Relaxed structures: NaAg4Br5

Films of NaAg4Br5 with (100) faces were cut to different thicknesses. Each has the bulk's composition, and bare surfaces. Indices refer to the conventional cell of the ordered crystal (C2/m). On the cubic axes of the simpler crystal in which Na and Ag aren't told apart, (100) is of the type {211}. The in-plane lattice was held at the bulk's, and all atoms relaxed.

The (100) surface of NaAg4Br5 (C2/m), 6.0 Å film, relaxed in PBE (VASP):
10
Lattice="4.1769 0 0 0 10.1451 0 0 0 17.8684" pbc="T T F"
Br 2.088 9.905 6.826
Br 0 3.079 6.959
Ag 2.088 4.502 7.631
Ag 0 8.8 8.016
Na 2.088 1.703 8.934
Br 2.088 6.776 8.934
Ag 0 4.752 9.852
Ag 2.088 9.05 10.238
Br 0 0.327 10.909
Br 2.088 3.647 11.043

The (100) surface of NaAg4Br5 (C2/m), 12.0 Å film, relaxed in PBE (VASP):
20
Lattice="4.1769 0 0 0 10.1451 0 0 0 23.8493" pbc="T T F"
Br 2.088 9.328 6.178
Br 0 3.052 7.267
Ag 0 8.42 7.499
Na 2.088 1.08 8.271
Ag 2.088 4.351 8.286
Br 2.088 6.873 9.088
Br 0 10.079 10.135
Ag 0 5.178 10.263
Br 2.088 3.391 11.21
Ag 2.088 8.562 11.474
Ag 0 1.62 12.376
Br 0 6.791 12.639
Ag 2.088 5.005 13.586
Br 2.088 0.104 13.714
Br 0 3.309 14.761
Ag 0 5.832 15.563
Na 0 9.102 15.578
Ag 2.088 1.763 16.35
Br 2.088 7.131 16.583
Br 0 0.854 17.672

The (100) surface of NaAg4Br5 (C2/m), 17.9 Å film, relaxed in PBE (VASP):
30
Lattice="4.1769 0 0 0 10.1451 0 0 0 29.8303" pbc="T T F"
Br 2.088 9.44 6.181
Br 0 3.007 7.3
Ag 0 8.426 7.426
Ag 2.088 4.342 8.255
Na 2.088 1.07 8.375
Br 2.088 6.878 8.949
Ag 0 5.154 10.183
Br 0 10.117 10.222
Br 2.088 3.459 11.293
Ag 2.088 8.523 11.401
Ag 0 1.743 12.453
Br 0 6.775 12.499
Br 2.088 0.127 13.725
Ag 2.088 5.068 13.717
Br 0 3.407 14.915
Na 0 8.479 14.915
Ag 2.088 1.745 16.113
Br 2.088 6.686 16.105
Br 0 0.038 17.331
Ag 0 5.07 17.377
Ag 2.088 8.435 18.43
Br 2.088 3.354 18.538
Ag 0 1.659 19.648
Br 0 6.842 19.608
Br 2.088 10.08 20.881
Na 2.088 5.743 21.455
Ag 2.088 2.471 21.576
Ag 0 8.533 22.404
Br 0 3.807 22.53
Br 2.088 7.518 23.649
